Hexagonal TiRu6P4 from first principles

TiRu6P4 was modelled from ScRu6P4 (P-6m2) by replacing Sc by Ti.

The geometry is from r2SCAN (our DFT code, 500 eV cutoff) under symmetry constraints. Single-point runs followed with the hybrid HSE06 (our DFT code). Values from PBEsol (our DFT code) and the machine-learned potential PET-OMAD-S follow a separate relaxation.

Computing times, on virtual CPUs of a shared AMD EPYC server
Method | k-points | One run
r2SCAN (our DFT code) | 6×6×9 | 43 s on 1 CPU
PBEsol (our DFT code) | 6×6×9 | 34 s on 1 CPU
MS-B86bl (VASP) | 6×6×9 | not given
LAK (VASP) | 6×6×9 | not given
HSE06 (our DFT code) | 6×6×9 | 66 s on 8 CPUs
PET-OMAD-S | n/a | under 1 s on 1 CPU
One run is the wall time to compute the 11-atom cell from scratch, at fixed geometry with those k-points, plus any analysis of its bands, orbitals and charges, which differs between methods.

The formation energy's elemental references include orthorhombic P. HSE06 tends to make a metal's bands too wide and its moments too large, so a GGA is often nearer to measurement. The density of states is a broadened average over interpolated bands, and can be 20% or more from the value at the Fermi level itself.

The crystal is hexagonal (P-6m2). Its primitive cell in extended XYZ format, in Å:
11
Lattice="6.8392 0 0 -3.4196 5.9229 0 0 0 3.65" pbc="T T T"
P 0 3.949 0
P 4.915 1.111 1.825
P 1.925 1.111 1.825
P 3.42 3.701 1.825
Ti 0 0 0
Ru 2.059 2.76 0
Ru 4.78 2.76 0
Ru 3.42 0.403 0
Ru -1.437 4.778 1.825
Ru 1.437 4.778 1.825
Ru 0 2.289 1.825

Property | Method and value
Formation energy (eV/atom) | r2SCAN gives −0.675, PBEsol gives −0.683, PET-OMAD-S gives −0.690
Volume per atom (Å³) | r2SCAN gives 13.44, PBEsol gives 13.26, PET-OMAD-S gives 13.24
Bulk modulus (GPa) | PBEsol gives 272
Density of states within 0.4 eV of E_F (states/eV per atom) | r2SCAN gives 0.40, HSE06 gives 0.27, PBEsol gives 0.43
Shear modulus (GPa) | PBEsol gives 93
Debye temperature from elasticity (K) | PBEsol gives 457
Highest phonon at Γ (cm⁻¹) | PBEsol gives 484, PET-OMAD-S gives 487

It has no band gap in r2SCAN, and the states at the Fermi level are mainly Ru d. It has none in HSE06 either.

At 0 K, PBEsol finds an imaginary vibration in a supercell of 176 atoms, which may only come from too few k-points, though PBEsol in the program VASP finds no imaginary vibration at the zone centre.